Trigonal Mg4Bi2O9 from first principles

Mg4Bi2O9 was modelled from Mg4Ta2O9 (P-3c1) by replacing Ta by Bi.

Method
PBE: plane-wave DFT, gave the structure
HSE06: hybrid DFT, at the PBE geometry
PET-MAD-S 1.6: machine-learned potential, relaxed for itself
r2SCAN: meta-GGA DFT, at the PBE geometry

Computing times, on virtual CPUs of a shared Intel Xeon (Granite Rapids) server
Method | k-points | One run
PBE | 5×5×2 | 88 s on 1 CPU
r2SCAN | 5×5×2 | 62 s on 1 CPU
HSE06 | 3×3×1 | 1.7 min on 2 CPUs
PET-MAD-S 1.6 | n/a | under 1 s on 1 CPU
One run is the wall time to compute the 30-atom cell from scratch, at fixed geometry with those k-points, plus any analysis of its bands, orbitals and charges, which differs between methods.

Spin-orbit coupling is left out of the properties listed below, though the crystal holds Bi.

Structure
Trigonal, P-3c1 (No. 165), with a = 5.355 Å, c = 14.414 Å
O 6f (0, 0.2976, 1/4), 12g (0.6590, 0.0305, 0.0837)
Mg 4d (1/3, 2/3, 0.0171), 4d (2/3, 1/3, 0.1877)
Bi 4c (0, 0, 0.1406)

Mg has 6 O at 2.09 to 2.19 Å; Bi has 6 O at 2.08 to 2.24 Å.

Stability
At 0 K, PBE finds no imaginary vibration at the zone centre.

Properties
Band gap (eV): PBE gives 1.17, HSE06 gives 2.55, r2SCAN gives 1.58
Formation energy (eV/atom): PBE gives −1.828
Volume per atom (Å³): PBE gives 11.93, PET-MAD-S 1.6 gives 11.48
Bulk modulus (GPa): PET-MAD-S 1.6 gives 141
Harmonic-mean electron mass (m_e): PBE gives 0.257
Harmonic-mean hole mass (m_e): PBE gives 2.63
Highest TO phonon at Γ (cm⁻¹): PBE gives 596, PET-MAD-S 1.6 gives 651

In PBE the gap is indirect; the valence edge is mainly O p.